Relaxed structures: BaSrTi2O6

In BaSrTi2O6, one Ba atom in 4 was replaced by K, Ca or La. All runs used one cell of 40 atoms, in which the atoms and the lattice relaxed.

K substituting for Ba in BaSrTi2O6 (Cm), 1 in 4, spin-polarized, relaxed in PBEsol:
40
Lattice="7.8649 0.0025 0.0028 -0.0101 7.8649 -0.0028 3.9276 -3.9214 7.8535" pbc="T T T"
O 1.911 2.021 0.041
O 5.844 2.02 0.046
Sr -0.001 3.927 -0.001
Sr 3.935 3.926 0.002
O 1.908 5.95 0.035
O 5.837 5.953 0.041
Sr 3.928 7.863 -0.001
O 1.937 0.049 1.923
O 5.838 0.05 1.927
Ti 1.964 1.932 1.923
Ti 5.927 1.937 1.927
O 3.876 2.014 1.945
O 7.814 2.029 1.927
O 1.917 3.987 1.942
O 5.847 3.988 1.945
Ti 1.964 5.894 1.918
O 3.871 5.944 1.942
Ti 5.926 5.9 1.923
O 7.809 5.93 1.923
Ba 3.919 0.014 3.935
K 7.854 0.014 3.934
Ba 3.913 3.948 3.935
Ba 7.847 3.948 3.935
O 5.85 -1.937 3.981
O 9.805 -1.935 3.984
O 5.844 2.02 3.979
O 9.801 2.021 3.981
Ti 5.931 -1.961 5.893
Ti 9.833 -1.962 5.893
Ti 5.924 1.94 5.891
Ti 9.825 1.94 5.893
O 3.877 -1.917 5.993
O 7.815 -1.932 6.013
O 5.835 0.055 6.008
O 9.799 0.056 6.013
O 3.872 2.016 5.99
O 7.81 2.032 6.008
O 5.845 3.992 5.99
O 9.778 3.993 5.993
Sr 3.923 3.938 7.845

Ca substituting for Ba in BaSrTi2O6 (Cm), 1 in 4, relaxed in PBEsol:
40
Lattice="7.805 0.006 0.0011 -0.0065 7.805 -0.0011 3.8946 -3.8884 7.9491" pbc="T T T"
O 5.859 1.949 0.074
O 1.884 1.966 0.073
O 1.901 5.901 0.071
O 5.836 5.924 0.073
Ti 1.924 1.962 1.898
Ti 5.846 1.962 1.9
Ti 1.922 5.879 1.896
Ti 5.84 5.884 1.898
O 1.873 0.031 2.034
O 3.87 1.97 1.997
O 1.904 3.935 2.013
O 5.835 3.938 1.997
O 3.867 5.901 2.013
O 7.771 5.938 2.034
O 5.872 0.034 2.054
O 7.774 1.939 2.054
Ca 7.796 0.015 3.636
Ba 3.881 0.026 3.972
Ba 3.877 3.928 3.977
Ba 7.778 3.93 3.972
O 5.897 -1.857 4.067
O 9.646 -1.832 4.068
O 5.873 1.935 4.067
O 9.665 1.917 4.067
Ti 5.865 -1.906 5.927
Ti 9.718 -1.904 5.927
Ti 5.859 1.949 5.926
Ti 9.714 1.949 5.927
O 3.862 -1.905 6.036
O 9.709 3.952 6.036
O 7.768 -1.908 6.146
O 5.812 0.043 6.128
O 9.719 0.046 6.146
O 3.86 1.989 6.052
O 7.765 1.999 6.128
O 5.816 3.948 6.052
Sr 3.875 0.029 7.898
Sr 7.778 0.033 7.91
Sr 3.872 3.932 7.858
Sr 7.776 3.936 7.898
